Relaxed structures: GaBSb2

The amount of Ge in GaBSb2 was varied, by putting it in place of one Ga atom in cells of 28 and 16 atoms. In each cell the atoms and the lattice relaxed.

Ge substituting for Ga in GaBSb2 (R3m), 14.3% Ge, relaxed in PBE (VASP):
{"group": "R3", "cell": {"a": 10.704, "c": 20.363}, "sites": [["B", "3a", 0, 0, 0.2846], ["B", "9b", 0.0473, 0.2371, 0.9519], ["B", "9b", 0.1415, 0.715, 0.2847], ["Ga", "9b", 0.0506, 0.2376, 0.4504], ["Ga", "9b", 0.1423, 0.7133, 0.7836], ["Ge", "3a", 0, 0, 0.7855], ["Sb", "3a", 0, 0, 0.1715], ["Sb", "3a", 0, 0, 0.6501], ["Sb", "9b", 0.0475, 0.2375, 0.3191], ["Sb", "9b", 0.0479, 0.2412, 0.839], ["Sb", "9b", 0.1427, 0.7141, 0.6524], ["Sb", "9b", 0.1444, 0.7172, 0.1718]]}

Ge substituting for Ga in GaBSb2 (R3m), 25% Ge, relaxed in PBE (VASP):
{"group": "R3m", "cell": {"a": 8.075, "c": 20.484}, "sites": [["B", "3a", 0, 0, 0.4994], ["B", "9b", 0.1678, 0.3356, 0.8325], ["Ga", "9b", 0.0037, 0.5019, 0.9977], ["Ge", "3a", 0, 0, 0.9985], ["Sb", "3a", 0, 0, 0.3869], ["Sb", "3a", 0, 0, 0.8628], ["Sb", "9b", 0, 0.5, 0.8669], ["Sb", "9b", 0.0052, 0.5026, 0.3871]]}
